Crystal record: Sc3B5As4P4 (Pm)

Sc3B5As4P4 was derived from Al3B5N8 (Pm; itself made from BN by substitution) by replacing N by As, then replacing Al by Sc, then replacing 50% of the As by P in an ordered pattern.

How was it computed?
We optimised the atoms and lattice with plane-wave PBEsol, keeping the symmetry. For comparison we relaxed it with the machine-learned potential PET-OMat-S.

Computing times, on virtual CPUs of a shared Intel Xeon (Granite Rapids) server
Method | k-points | One run
PBEsol | 6×10×2 | 4.8 min on 1 CPU
r2SCAN | 6×10×2 | 3 min on 1 CPU
PET-OMat-S | n/a | under 1 s on 1 CPU
One run is the wall time to compute the 16-atom cell from scratch, at fixed geometry with those k-points, plus any analysis of its bands, orbitals and charges, which differs between methods.

The density of states is a broadened average over interpolated bands, and can be 20% or more from the value at the Fermi level itself. The formation energy's elemental references include orthorhombic P.

Where are the atoms?
The crystal is monoclinic (Pm). Its primitive cell in extended XYZ format, in Å:
16
Lattice="5.4299 0 0.6062 0 3.225 0 -4.5887 0 13.7619" pbc="T T T"
B 0.584 0 5.15
B -3.095 0 9.626
B 2.257 1.612 1.61
B -3.268 1.612 12.364
B -0.341 1.612 9.528
As 0.372 1.612 0.442
As 1.965 0 6.624
As 0.69 0 9.024
As -1.363 1.612 13.462
P -2.151 1.612 9.099
P 1.503 0 12.044
P 3.006 0 2.446
P -0.351 1.612 4.639
Sc 0.248 0 2.555
Sc -1.242 0 11.293
Sc 2.484 1.612 4.433

What is known of its stability?
At 0 K, PET-OMat-S finds it unstable, with imaginary vibration in a supercell of 32 atoms (down to 78i cm⁻¹).

What does the calculation predict?
Property | PBEsol | PET-OMat-S
Formation energy (eV/atom) | −0.344 | −0.308
Volume per atom (Å³) | 15.62 | 17.26
Bulk modulus (GPa) | n/a | 27
Density of states within 0.4 eV of E_F (states/eV per atom) | 0.31 | n/a

It has no band gap in PBEsol, and the states at the Fermi level are mainly Sc d and As p.